Crystal record: CuZr3N (Pmmm)

CuZr3N was modelled from MgZr3N (Pmmm) by replacing Mg by Cu.

Method
The geometry is from r2SCAN (our DFT code, 500 eV cutoff) under symmetry constraints. Values from the hybrid HSE06 (our DFT code) follow a separate relaxation.

Computing times, on virtual CPUs of a shared Intel Xeon server
Method | k-points | One run
r2SCAN (our DFT code) | 11×8×6 | 84 s on 1 CPU
r2SCAN+rVV10 (our DFT code) | 11×8×6 | 48 s on 1 CPU
HSE06 (our DFT code) | 9×7×5 | 2 min on 2 CPUs
One run is the wall time to compute the 5-atom cell from scratch, at fixed geometry with those k-points, plus any analysis of its bands, orbitals and charges, which differs between methods.

A machine-learned potential finds that this structure, once disturbed, distorts and gains at least 211 meV per atom. The plasma energy is the unscreened one, from the bands' slopes on the Fermi surface, which was sampled on a fine grid of its own, and not on the k-mesh. It is not the plasmon's energy, which is shifted by transitions between bands. Among metals that have been measured, Drude fits to optical data mostly come within 10% of such values for simple and noble metals. They are up to about 40% lower for transition metals and their compounds, and lower still for strongly correlated ones. The mean over directions is a root mean square. The product ρλ of resistivity and mean free path follows from the Fermi surface alone, which was sampled on a fine grid of its own, and not on the k-mesh. It assumes one mean free path λ for all electrons, and gives neither ρ nor λ by itself. The smaller it is, the less resistivity a thin film's or wire's surfaces add. As a guide to real films it is rough: among metals that have been measured, fits to resistivity against thickness match it for some, and are larger for most, at times tenfold. The mean over directions is a harmonic one. HSE06 tends to make a metal's bands too wide and its moments too large, so a GGA is often nearer to measurement.

Properties
Method | Formation energy (eV/atom) | Volume per atom (Å³) | Drude plasma energy (mean over directions), in eV | Resistivity times mean free path, ρλ (mean over directions), in 10⁻¹⁶ Ω m²
r2SCAN | −0.714 | 17.20 | 3.94 | 13.4
HSE06 | −0.691 | 17.33 | n/a | n/a

It has no band gap in r2SCAN, and the states at the Fermi level are mainly Zr d. It has none in HSE06 either. GAM in the program VASP disagrees on the formation energy, giving −0.358 eV/atom.

Stability
At 0 K, PBEsol in our DFT code finds almost no stiffness against one strain, though PBEsol in the program VASP finds no imaginary vibration at the zone centre.

Structure
The crystal is orthorhombic (Pmmm). Its primitive cell in POSCAR format:
CuZr3N
1.0
3.2356 0 0
0 4.3279 0
0 0 6.1413
N Cu Zr
1 1 3
Direct
0 0.5 0.5
0 0 0
0 0 0.5
0.5 0.5 0.2454
0.5 0.5 0.7546